Relaxed structures: AgNCO

The amount of Ti in AgNCO was varied, by putting it in place of one Ag atom in cells of 48, 32 and 16 atoms. In each cell the atoms and the lattice relaxed.

AgNCO (Cmcm), relaxed in vdW-DF2 (VASP):
{"group": "Cmcm", "cell": {"a": 3.987, "b": 10.952, "c": 6.152}, "sites": [["Ag", "4a", 0, 0, 0], ["C", "4c", 0, 0.1468, 0.75], ["N", "4c", 0, 0.2549, 0.75], ["O", "4c", 0, 0.3701, 0.75]]}

AgNCO (Cmcm), relaxed in r2SCAN+D3(BJ)-ATM (our DFT code):
{"group": "Cmcm", "cell": {"a": 3.758, "b": 10.897, "c": 5.82}, "sites": [["Ag", "4a", 0, 0, 0], ["C", "4c", 0, 0.1454, 0.75], ["N", "4c", 0, 0.2533, 0.75], ["O", "4c", 0, 0.3661, 0.75]]}

Ti substituting for Ag in AgNCO (Cmcm), 8.33% Ti, spin-polarized, relaxed in r2SCAN+D3(BJ) (our DFT code):
{"group": "C2/m", "cell": {"a": 15.777, "b": 10.372, "c": 10.693, "beta": 129.18}, "sites": [["Ag", "2d", 0, 0.5, 0.5], ["Ag", "4g", 0, 0.3627, 0], ["Ag", "4h", 0, 0.1937, 0.5], ["Ag", "4i", 0.2472, 0, 0.2749], ["Ag", "8j", 0.2387, 0.1772, 0.7603], ["C", "4i", 0.1091, 0, 0.2706], ["C", "4i", 0.1316, 0.5, 0.7545], ["C", "8j", 0.1066, 0.1763, 0.7682], ["C", "8j", 0.1321, 0.3401, 0.2537], ["N", "4i", 0.115, 0, 0.3865], ["N", "4i", 0.1395, 0.5, 0.872], ["N", "8j", 0.091, 0.1569, 0.8606], ["N", "8j", 0.1328, 0.3362, 0.3648], ["O", "4i", 0.1149, 0, 0.502], ["O", "4i", 0.1472, 0.5, 0.9937], ["O", "8j", 0.0869, 0.1416, 0.9729], ["O", "8j", 0.133, 0.3342, 0.4799], ["Ti", "2a", 0, 0, 0]]}

Ti substituting for Ag in AgNCO (Cmcm), 8.33% Ti, spin-polarized, relaxed in rVV10 (our DFT code):
{"group": "C2/m", "cell": {"a": 15.905, "b": 10.57, "c": 10.771, "beta": 128.53}, "sites": [["Ag", "2d", 0, 0.5, 0.5], ["Ag", "4g", 0, 0.3614, 0], ["Ag", "4h", 0, 0.1894, 0.5], ["Ag", "4i", 0.2468, 0, 0.2698], ["Ag", "8j", 0.2403, 0.1778, 0.7633], ["C", "4i", 0.1083, 0, 0.2659], ["C", "4i", 0.1274, 0.5, 0.7516], ["C", "8j", 0.1056, 0.1757, 0.7657], ["C", "8j", 0.1301, 0.3405, 0.2512], ["N", "4i", 0.1153, 0, 0.3829], ["N", "4i", 0.1357, 0.5, 0.8694], ["N", "8j", 0.0857, 0.1554, 0.8534], ["N", "8j", 0.1323, 0.3364, 0.3637], ["O", "4i", 0.1168, 0, 0.5006], ["O", "4i", 0.1466, 0.5, 0.9944], ["O", "8j", 0.084, 0.1392, 0.9692], ["O", "8j", 0.1348, 0.3337, 0.4814], ["Ti", "2a", 0, 0, 0]]}

Ti substituting for Ag in AgNCO (Cmcm), 8.33% Ti, spin-polarized, relaxed in vdW-DF2 (VASP):
{"group": "C2/m", "cell": {"a": 16.339, "b": 11.047, "c": 10.761, "beta": 127.18}, "sites": [["Ag", "2d", 0, 0.5, 0.5], ["Ag", "4g", 0, 0.3612, 0], ["Ag", "4h", 0, 0.1883, 0.5], ["Ag", "4i", 0.2463, 0, 0.2726], ["Ag", "8j", 0.2408, 0.1708, 0.7637], ["C", "4i", 0.1075, 0, 0.2674], ["C", "4i", 0.1287, 0.5, 0.751], ["C", "8j", 0.1081, 0.1725, 0.7705], ["C", "8j", 0.13, 0.3411, 0.2521], ["N", "4i", 0.1134, 0, 0.3832], ["N", "4i", 0.1353, 0.5, 0.8672], ["N", "8j", 0.0881, 0.1528, 0.8576], ["N", "8j", 0.1316, 0.3352, 0.3639], ["O", "4i", 0.114, 0, 0.5016], ["O", "4i", 0.1435, 0.5, 0.9915], ["O", "8j", 0.0824, 0.1366, 0.9709], ["O", "8j", 0.1331, 0.3312, 0.4823], ["Ti", "2a", 0, 0, 0]]}

Ti substituting for Ag in AgNCO (Cmcm), 8.33% Ti, spin-polarized, relaxed in r2SCAN+D3(BJ)-ATM (our DFT code):
{"group": "C2/m", "cell": {"a": 15.776, "b": 10.472, "c": 10.683, "beta": 129.06}, "sites": [["Ag", "2d", 0, 0.5, 0.5], ["Ag", "4g", 0, 0.3628, 0], ["Ag", "4h", 0, 0.1936, 0.5], ["Ag", "4i", 0.2474, 0, 0.2751], ["Ag", "8j", 0.2385, 0.1761, 0.7602], ["C", "4i", 0.1093, 0, 0.2707], ["C", "4i", 0.1312, 0.5, 0.7541], ["C", "8j", 0.1063, 0.176, 0.7679], ["C", "8j", 0.1319, 0.3404, 0.2534], ["N", "4i", 0.1148, 0, 0.3864], ["N", "4i", 0.1392, 0.5, 0.8718], ["N", "8j", 0.0907, 0.1564, 0.8603], ["N", "8j", 0.1327, 0.3363, 0.3647], ["O", "4i", 0.1147, 0, 0.5018], ["O", "4i", 0.147, 0.5, 0.9937], ["O", "8j", 0.0864, 0.1408, 0.9724], ["O", "8j", 0.1331, 0.3341, 0.48], ["Ti", "2a", 0, 0, 0]]}

Ti substituting for Ag in AgNCO (Cmcm), 8.33% Ti, spin-polarized, relaxed in HSE06+D3(BJ) (our DFT code):
{"group": "C2/m", "cell": {"a": 15.783, "b": 10.692, "c": 10.648, "beta": 128.75}, "sites": [["Ag", "2d", 0, 0.5, 0.5], ["Ag", "4g", 0, 0.3622, 0], ["Ag", "4h", 0, 0.1928, 0.5], ["Ag", "4i", 0.2472, 0, 0.2776], ["Ag", "8j", 0.2385, 0.1725, 0.76], ["C", "4i", 0.1092, 0, 0.2734], ["C", "4i", 0.1324, 0.5, 0.7544], ["C", "8j", 0.1063, 0.1745, 0.7694], ["C", "8j", 0.1317, 0.3409, 0.254], ["N", "4i", 0.114, 0, 0.3876], ["N", "4i", 0.1396, 0.5, 0.8708], ["N", "8j", 0.0937, 0.1555, 0.8645], ["N", "8j", 0.132, 0.3363, 0.3642], ["O", "4i", 0.1141, 0, 0.5029], ["O", "4i", 0.146, 0.5, 0.9911], ["O", "8j", 0.0877, 0.1398, 0.9743], ["O", "8j", 0.132, 0.3336, 0.4788], ["Ti", "2a", 0, 0, 0]]}
